Relaxed structures: HfZrTi2N4

One point defect at a time was put into HfZrTi2N4: Zr vacancy; Hf vacancy. The perfect cell has 32 atoms. Its lattice was held, and the atoms relaxed.

A neutral Zr vacancy in HfZrTi2N4 (Pmm2), 32-atom cell, relaxed in PBEsol (VASP):
{"group": "Fmm2", "cell": {"a": 10.481, "b": 12.147, "c": 10.524}, "sites": [["Hf", "8c", 0, 0.1201, 0.2044], ["Hf", "8c", 0, 0.1252, 0.7137], ["N", "8d", 0.1283, 0, 0.6297], ["N", "8d", 0.1342, 0, 0.1308], ["N", "16e", 0.1295, 0.2485, 0.1249], ["N", "16e", 0.1296, 0.126, 0.3735], ["N", "16e", 0.1336, 0.1286, 0.8715], ["Ti", "8b", 0.25, 0.25, 0.2897], ["Ti", "8d", 0.2456, 0, 0.7959], ["Ti", "16e", 0.2469, 0.1224, 0.0404], ["Zr", "4a", 0, 0, 0.4587], ["Zr", "8c", 0, 0.2453, 0.9564]]}

A neutral Hf vacancy in HfZrTi2N4 (Pmm2), 32-atom cell, relaxed in PBEsol (VASP):
{"group": "Fmm2", "cell": {"a": 10.481, "b": 12.147, "c": 10.524}, "sites": [["Hf", "4a", 0, 0, 0.584], ["Hf", "8c", 0, 0.2459, 0.0814], ["N", "8d", 0.1286, 0, 0.7516], ["N", "8d", 0.1362, 0, 0.2551], ["N", "16e", 0.1289, 0.1256, 0.5012], ["N", "16e", 0.1301, 0.2485, 0.247], ["N", "16e", 0.1339, 0.1299, 0.9986], ["Ti", "8b", 0.25, 0.25, 0.4148], ["Ti", "8d", 0.2457, 0, 0.9216], ["Ti", "16e", 0.2471, 0.1226, 0.1654], ["Zr", "8c", 0, 0.1201, 0.3288], ["Zr", "8c", 0, 0.1253, 0.8385]]}
